Relaxed structures: AlGaS2Te

The Al and Ga atoms of AlGaS2Te were arranged in different patterns on the sites that they share. All patterns used one cell of 20 atoms with 8 of these sites, and the atoms and the lattice relaxed.

AlGaS2Te (Pmm2), relaxed in PBEsol (VASP):
{"group": "Pmm2", "cell": {"a": 7.045, "b": 7.047, "c": 10.069}, "sites": [["Al", "2f", 0.282, 0.5, 0.4987], ["Al", "2g", 0, 0.2824, 0.2482], ["Ga", "2e", 0.2228, 0, 0.0011], ["Ga", "2h", 0.5, 0.2231, 0.7516], ["S", "2e", 0.2564, 0, 0.7747], ["S", "2f", 0.2429, 0.5, 0.2741], ["S", "2g", 0, 0.2442, 0.0245], ["S", "2h", 0.5, 0.2576, 0.5242], ["Te", "1a", 0, 0, 0.41], ["Te", "1b", 0, 0.5, 0.6607], ["Te", "1c", 0.5, 0, 0.1655], ["Te", "1d", 0.5, 0.5, 0.916]]}

AlGaS2Te (P43), relaxed in PBEsol (VASP):
{"group": "P4_3", "cell": {"a": 7.048, "c": 10.08}, "sites": [["Al", "4a", 0.251, 0.5361, 0.2488], ["Ga", "4a", 0.0233, 0.2507, 0.0008], ["S", "4a", 0.0072, 0.7513, 0.274], ["S", "4a", 0.2487, 0.4941, 0.0251], ["Te", "4a", 0.2548, 0.7429, 0.6628]]}

AlGaS2Te (P43), relaxed in r2SCAN (VASP):
{"group": "P4_3", "cell": {"a": 7.117, "c": 10.2}, "sites": [["Al", "4a", 0.2497, 0.5367, 0.2488], ["Ga", "4a", 0.0245, 0.2489, 0.0005], ["S", "4a", 0.0095, 0.7501, 0.276], ["S", "4a", 0.2497, 0.4888, 0.0286], ["Te", "4a", 0.2531, 0.2543, 0.4075]]}

AlGaS2Te (Cc), relaxed in HSE06 (VASP):
{"group": "Cc", "cell": {"a": 10.071, "b": 10.076, "c": 7.146, "beta": 134.3}, "sites": [["Al", "4a", 0.2316, 0.0184, 0.4985], ["Ga", "4a", 0.0129, 0.2383, 0.5002], ["S", "4a", 0.0353, 0.0063, 0.559], ["S", "4a", 0.2708, 0.2449, 0.5523], ["Te", "4a", 0.0299, 0.379, 0.8129]]}

AlGaS2Te (Cc), relaxed in PBEsol (VASP):
{"group": "Cc", "cell": {"a": 9.961, "b": 9.967, "c": 7.053, "beta": 134.42}, "sites": [["Al", "4a", 0.232, 0.018, 0.4988], ["Ga", "4a", 0.0126, 0.2385, 0.5002], ["S", "4a", 0.0289, 0.004, 0.5517], ["S", "4a", 0.2698, 0.2475, 0.5461], ["Te", "4a", 0.0372, 0.379, 0.826]]}

AlGaS2Te (Imm2), relaxed in HSE06 (VASP):
{"group": "Imm2", "cell": {"a": 7.11, "b": 7.142, "c": 10.221}, "sites": [["Al", "4c", 0.2162, 0, 0.9988], ["Ga", "4d", 0, 0.2767, 0.2533], ["S", "4c", 0.2395, 0.5, 0.2789], ["S", "4d", 0, 0.2373, 0.0288], ["Te", "2a", 0, 0, 0.4119], ["Te", "2b", 0, 0.5, 0.6534]]}

AlGaS2Te (Imm2), relaxed in PBEsol (VASP):
{"group": "Imm2", "cell": {"a": 7.043, "b": 7.047, "c": 10.065}, "sites": [["Al", "4c", 0.2169, 0, 0.9989], ["Ga", "4d", 0, 0.2761, 0.2533], ["S", "4c", 0.2439, 0.5, 0.2752], ["S", "4d", 0, 0.2428, 0.0257], ["Te", "2a", 0, 0, 0.4183], ["Te", "2b", 0, 0.5, 0.6605]]}
